Hexagonal Zr6GeBi2 from first principles

This crystal was built from Zr6GeBi2 (P-62m) by rearranging the Ge and Bi atoms into a pattern of space group P-6.

We optimised the atoms and lattice with plane-wave r2SCAN in VASP, keeping the symmetry. We then ran TPSS (VASP) on the result. For comparison we relaxed it with PBEsol (GPAW) and the machine-learned potential PET-MAD-S 1.6.

Computing times, on virtual CPUs of a shared Intel Xeon server
Method | k-points | One run
r2SCAN (VASP) | 5×5×9 | not given
r2SCAN (GPAW) | 5×5×9 | 21 min on 8 CPUs
PBEsol (GPAW) | 5×5×9 | 3.2 min on 4 CPUs
TPSS (VASP) | 5×5×9 | not given
PET-MAD-S 1.6 | n/a | under 1 s on 1 CPU
One run is the wall time to compute the 9-atom cell from scratch, at fixed geometry with those k-points, plus any analysis of its bands, orbitals and charges, which differs between methods.

The density of states is a broadened average over interpolated bands, and can be 20% or more from the value at the Fermi level itself.

The crystal is hexagonal, P-6 (No. 174), with a = 7.712 Å, c = 3.994 Å. Its sites are Bi 1a (0, 0, 0), 1f (2/3, 1/3, 1/2); Zr 3j (0.0250, 0.4240, 0), 3k (0.2600, 0.2752, 1/2); Ge 1d (1/3, 2/3, 1/2).

At 0 K, PET-MAD-S 1.6 finds no imaginary vibration in a supercell of 18 atoms.

Property | r2SCAN | PBEsol | PET-MAD-S 1.6 | TPSS
Formation energy (eV/atom) | −0.491 | −0.485 | −0.511 | n/a
Volume per atom (Å³) | 22.86 | 22.11 | 22.97 | n/a
Bulk modulus (GPa) | n/a | n/a | 105 | n/a
Density of states within 0.4 eV of E_F (states/eV per atom) | 0.64 | 0.74 | n/a | 0.71

It has no band gap in r2SCAN, and the states at the Fermi level are mainly Zr d. GAM in the program VASP disagrees on the formation energy, giving −0.285 eV/atom.